Crystal record: AmCl2 (P21/c)

AmCl2 was derived from AmI2 (P21/c) by replacing I by Cl.

How was it computed?
We optimised the atoms and lattice with plane-wave PBEsol in our DFT code, keeping the symmetry. We then ran the hybrid HSE06 (VASP) on the result.

Computing times, on virtual CPUs of a shared AMD EPYC server
Method | k-points | One run
PBEsol (our DFT code) | 4×3×3 | 2.3 min on 1 CPU
r2SCAN (our DFT code) | 4×3×3 | 2 min on 2 CPUs
HISS (our DFT code) | 2×2×2 | 3.6 min on 12 CPUs
HSE06 (VASP) | 2×2×2 | not given
One run is the wall time to compute the 12-atom cell from scratch, at fixed geometry with those k-points, plus any analysis of its bands, orbitals and charges, which differs between methods.

The formation energy's elemental references include fcc Am. Spin-orbit coupling leaves real trivalent Am with no net moment, so Am's spin moment doesn't compare with a measured moment. Spin-orbit coupling is strong in a 5f shell, and a method leaves it out unless its name or settings say otherwise. Spin-orbit coupling splits 5f bands by about 1 eV, so the gaps, masses and densities of states of a method without it are rough. PBEsol: Without a Hubbard U, the 5f levels lie too near the Fermi level, and PBEsol's volumes for magnetic 5f compounds are typically 4 to 5% below the measured ones. HSE06: A partly filled 5f shell can settle in one of several states, which need not be the lowest, nor the same in every cell. Bulk AmCl2 was computed with parallel spins. At its relaxed geometry under PBEsol, the lower of two antiparallel starts ends within 15 meV per magnetic atom, so the true order is left open.

Where are the atoms?
The crystal is monoclinic, P21/c (No. 14), with a = 6.619 Å, b = 7.113 Å, c = 6.803 Å, β = 98.9°. Its sites are Cl 4e (0.401, 0.111, 0.208), 4e (0.074, 0.732, 0.008); Am 4e (0.213, 0.449, 0.301).

What does the calculation predict?
Property | Method and value
Band gap (eV) | PBEsol gives 0.68, HSE06 gives 2.15
Formation energy (eV/atom) | PBEsol gives −2.161
Spin moment per atom (μB) | PBEsol gives 2.33, HSE06 gives 2.33
Volume per atom (Å³) | PBEsol gives 26.37

In PBEsol the valence edge is mainly Am f. In VASP, PBEsol gives a band gap of 0.45 eV and a volume per atom of 25.59 Å³. The hybrid HISS in our DFT code disagrees on the band gap, giving 3.13 eV. r2SCAN in our DFT code disagrees on the volume per atom, giving 28.36 Å³.

What is known of its stability?
At 0 K, PBEsol finds no imaginary vibration at the zone centre.